Relaxed structures: Hf3RhCu2Al3

One point defect at a time was put into Hf3RhCu2Al3: Rh-on-Al antisite; Al-on-Cu antisite. The perfect cell has 54 atoms. Its lattice was held, and the atoms relaxed.

Hf3RhCu2Al3 (P31m), relaxed in r2SCAN:
{"group": "P31m", "cell": {"a": 6.476, "c": 4.053}, "sites": [["Al", "3c", 0, 0.753, 0.4997], ["Cu", "2b", "1/3", "2/3", 0.5007], ["Hf", "3c", 0, 0.4204, 0.0001], ["Rh", "1a", 0, 0, 0.9992]]}

Hf3RhCu2Al3 (P31m), relaxed in PBEsol:
{"group": "P31m", "cell": {"a": 6.456, "c": 4.023}, "sites": [["Al", "3c", 0, 0.7521, 0.4997], ["Cu", "2b", "1/3", "2/3", 0.5007], ["Hf", "3c", 0, 0.4205, 0.0001], ["Rh", "1a", 0, 0, 0.9993]]}

A neutral Rh-on-Al antisite in Hf3RhCu2Al3 (P31m), 54-atom cell, relaxed in r2SCAN:
54
Lattice="-6.4765 0 -8.1054 3.2382 5.6088 -8.1054 3.2382 -5.6088 -8.1054" pbc="T T T"
Rh -0.804 1.392 -22.268
Rh 0.084 -0.145 -20.197
Al -0.788 1.366 -18.273
Al -0.815 -1.405 -18.195
Al 1.624 0.003 -18.195
Rh -3.165 5.482 -16.263
Hf 1.366 -2.365 -16.197
Hf -2.731 0.013 -16.222
Rh -0.008 0.014 -16.212
Hf 1.354 2.371 -16.222
Hf -1.857 3.217 -16.237
Hf -1.937 -3.273 -16.146
Hf 3.803 0.041 -16.146
Al -1.689 -5.566 -14.182
Cu 0.017 -3.736 -14.186
Cu 3.227 -1.883 -14.186
Cu -3.234 -1.76 -14.19
Al -0.791 -1.376 -14.185
Al 5.665 -1.32 -14.182
Al 1.588 -0.003 -14.185
Al -0.803 1.391 -14.183
Cu -3.245 1.888 -14.186
Cu 3.141 1.921 -14.19
Cu -0.012 3.754 -14.186
Hf -1.924 -3.272 -12.223
Hf 1.365 -2.365 -12.162
Hf -2.725 0.011 -12.154
Rh -0.004 0.007 -12.154
Hf 3.796 0.03 -12.223
Hf 1.352 2.366 -12.154
Hf -1.857 3.217 -12.126
Cu -3.24 -1.889 -10.169
Al -4.871 -0.006 -10.158
Cu 3.256 1.862 -10.169
Al 2.441 4.215 -10.158
Al 2.444 -4.232 -10.117
Cu 0.017 -3.738 -10.12
Cu 3.229 -1.884 -10.12
Al -0.797 -1.4 -10.147
Al 1.611 -0.01 -10.147
Al -0.794 1.375 -10.114
Cu -3.241 1.859 -10.108
Cu 0.01 3.737 -10.108
Hf -2.732 -0.001 -8.109
Rh 0.005 -0.008 -8.115
Hf 1.366 2.365 -8.109
Hf 1.368 -2.37 -8.025
Al -0.834 -1.341 -6.079
Al 1.578 0.052 -6.079
Al -0.8 1.385 -6.087
Hf 1.374 -2.379 -4.153
Hf -2.73 0.013 -4.047
Rh -0.005 0.009 -4.049
Hf 1.354 2.371 -4.047

A neutral Rh-on-Al antisite in Hf3RhCu2Al3 (P31m), 54-atom cell, relaxed in PBEsol:
54
Lattice="-6.4559 0 -8.0452 3.228 5.591 -8.0452 3.228 -5.591 -8.0452" pbc="T T T"
Rh -0.803 1.39 -22.104
Rh 0.08 -0.138 -20.05
Al -0.817 -1.406 -18.058
Al 1.626 0.005 -18.058
Al -0.789 1.366 -18.137
Hf 1.362 -2.358 -16.078
Hf -2.723 0.014 -16.1
Rh -0.008 0.015 -16.091
Hf 1.349 2.366 -16.1
Hf -1.851 3.207 -16.119
Rh -3.158 5.47 -16.138
Hf -1.934 -3.263 -16.023
Hf 3.793 0.043 -16.023
Al -1.675 -5.551 -14.076
Cu 0.019 -3.726 -14.081
Cu 3.217 -1.879 -14.081
Cu -3.225 -1.759 -14.084
Al -0.791 -1.378 -14.08
Al 5.645 -1.325 -14.076
Al 1.588 -0.004 -14.08
Al -0.804 1.392 -14.078
Cu -3.235 1.885 -14.08
Cu 3.136 1.914 -14.084
Cu -0.015 3.743 -14.08
Hf -1.92 -3.263 -12.138
Hf 1.361 -2.358 -12.07
Hf -2.716 0.013 -12.066
Rh -0.004 0.008 -12.064
Hf 3.786 0.032 -12.138
Hf 1.347 2.358 -12.066
Hf -1.852 3.207 -12.035
Cu -3.23 -1.883 -10.095
Al -0.798 -1.402 -10.073
Al -4.849 -0.007 -10.082
Al 1.613 -0.01 -10.073
Cu 3.246 1.855 -10.095
Al 2.43 4.196 -10.082
Al 2.433 -4.215 -10.042
Cu 0.017 -3.726 -10.044
Cu 3.219 -1.878 -10.044
Al -0.794 1.375 -10.039
Cu -3.232 1.854 -10.031
Cu 0.01 3.725 -10.031
Rh 0.006 -0.01 -8.055
Hf 1.365 -2.364 -7.964
Hf -2.723 0.001 -8.05
Hf 1.361 2.358 -8.05
Al -0.836 -1.341 -6.034
Al 1.58 0.053 -6.034
Al -0.799 1.384 -6.042
Hf 1.369 -2.372 -4.122
Hf -2.723 0.015 -4.015
Rh -0.005 0.008 -4.018
Hf 1.348 2.365 -4.015

A neutral Al-on-Cu antisite in Hf3RhCu2Al3 (P31m), 54-atom cell, relaxed in r2SCAN:
{"group": "R3", "cell": {"a": 11.218, "c": 24.316}, "sites": [["Al", "3a", 0, 0, 0.0834], ["Al", "9b", 0.1603, 0.4068, 0.7501], ["Al", "9b", 0.1643, 0.4154, 0.5834], ["Al", "9b", 0.1644, 0.4149, 0.0833], ["Al", "9b", 0.1644, 0.4155, 0.9168], ["Al", "9b", 0.1647, 0.4158, 0.25], ["Al", "9b", 0.1668, 0.4153, 0.4167], ["Cu", "3a", 0, 0, 0.25], ["Cu", "3a", 0, 0, 0.4164], ["Cu", "3a", 0, 0, 0.5831], ["Cu", "3a", 0, 0, 0.7501], ["Cu", "3a", 0, 0, 0.9168], ["Cu", "9b", 0.0002, 0.6658, 0.7499], ["Cu", "9b", 0.0005, 0.6668, 0.25], ["Hf", "9b", 0.0525, 0.8602, 0.834], ["Hf", "9b", 0.0527, 0.8605, 0.666], ["Hf", "9b", 0.0528, 0.8569, 0.9988], ["Hf", "9b", 0.0529, 0.8602, 0.5001], ["Hf", "9b", 0.0531, 0.86, 0.3329], ["Hf", "9b", 0.0533, 0.8571, 0.1679], ["Rh", "9b", 0.0009, 0.3337, 0.3336], ["Rh", "9b", 0.001, 0.3338, 0.5]]}

A neutral Al-on-Cu antisite in Hf3RhCu2Al3 (P31m), 54-atom cell, relaxed in PBEsol:
{"group": "R3", "cell": {"a": 11.182, "c": 24.136}, "sites": [["Al", "3a", 0, 0, 0.75], ["Al", "9b", 0.161, 0.4068, 0.4167], ["Al", "9b", 0.1649, 0.4156, 0.2501], ["Al", "9b", 0.1649, 0.4152, 0.75], ["Al", "9b", 0.165, 0.4159, 0.5834], ["Al", "9b", 0.1654, 0.4163, 0.9166], ["Al", "9b", 0.1674, 0.4157, 0.0834], ["Cu", "3a", 0, 0, 0.083], ["Cu", "3a", 0, 0, 0.2497], ["Cu", "3a", 0, 0, 0.4168], ["Cu", "3a", 0, 0, 0.5835], ["Cu", "3a", 0, 0, 0.9166], ["Cu", "9b", 0, 0.6657, 0.4166], ["Cu", "9b", 0.0006, 0.6668, 0.9166], ["Hf", "9b", 0.0526, 0.8602, 0.5007], ["Hf", "9b", 0.0527, 0.8605, 0.3327], ["Hf", "9b", 0.0528, 0.8568, 0.6654], ["Hf", "9b", 0.0529, 0.8602, 0.1668], ["Hf", "9b", 0.0531, 0.86, 0.9996], ["Hf", "9b", 0.0533, 0.857, 0.8346], ["Rh", "9b", 0.0009, 0.3337, 0.0002], ["Rh", "9b", 0.0009, 0.3338, 0.1667]]}
